Tetragonal Co4PtNi15 from first principles

The starting structure is a calculated one from the Alexandria database (agm006023943).

PBEsol: plane-wave DFT (our DFT code), gave the structure
MACE-MPA-0: machine-learned potential, relaxed for itself
rMS-RPBEl: meta-GGA DFT (VASP), at the PBEsol geometry

Computing times, on virtual CPUs of a shared AMD EPYC server
Method | k-points | One run
PBEsol (our DFT code) | 9×9×2 | 84 s on 2 CPUs
rMS-RPBEl (VASP) | 9×9×2 | not given
r2SCAN (our DFT code) | 9×9×2 | 79 s on 2 CPUs
HSE06 (our DFT code) | 9×9×2 | 87 s on 16 CPUs
MACE-MPA-0 | n/a | under 1 s on 1 CPU
One run is the wall time to compute the 20-atom cell from scratch, at fixed geometry with those k-points, plus any analysis of its bands, orbitals and charges, which differs between methods.

rMS-RPBEl is a regularised meta-GGA “made simple”, meant for molecules on metals. The density of states is a broadened average over interpolated bands, and can be 20% or more from the value at the Fermi level itself. The spins were started parallel, and another order may lie lower. The k-mesh alone can make changes of about 3% in the density of states, so its trend here is hardly resolved.

The crystal is tetragonal (P4/mmm). Its primitive cell in extended XYZ format, in Å:
20
Lattice="3.4976 0 0 0 3.4976 0 0 0 17.4416" pbc="T T T"
Co 0 0 3.561
Co 0 0 13.881
Co 0 0 7.006
Co 0 0 10.435
Ni 1.749 1.749 0
Ni 0 1.749 8.721
Ni 1.749 0 8.721
Ni 1.749 1.749 3.578
Ni 1.749 1.749 13.863
Ni 1.749 1.749 7.004
Ni 1.749 1.749 10.438
Ni 0 1.749 1.873
Ni 0 1.749 15.568
Ni 1.749 0 1.873
Ni 1.749 0 15.568
Ni 0 1.749 5.292
Ni 0 1.749 12.15
Ni 1.749 0 5.292
Ni 1.749 0 12.15
Pt 0 0 0

Method | Formation energy (eV/atom) | Bulk modulus (GPa) | Density of states within 0.4 eV of E_F (states/eV per atom) | Shear modulus (GPa)
PBEsol | 0.001 | 233 | 1.38 | 109
MACE-MPA-0 | −0.003 | 222 | n/a | 105
rMS-RPBEl | n/a | n/a | 1.03 | n/a

The hybrid HSE06 in our DFT code disagrees on the density of states within 0.4 eV of E_F, giving 0.36 states/eV per atom.

At 0 K, PBEsol finds no imaginary vibration at the zone centre.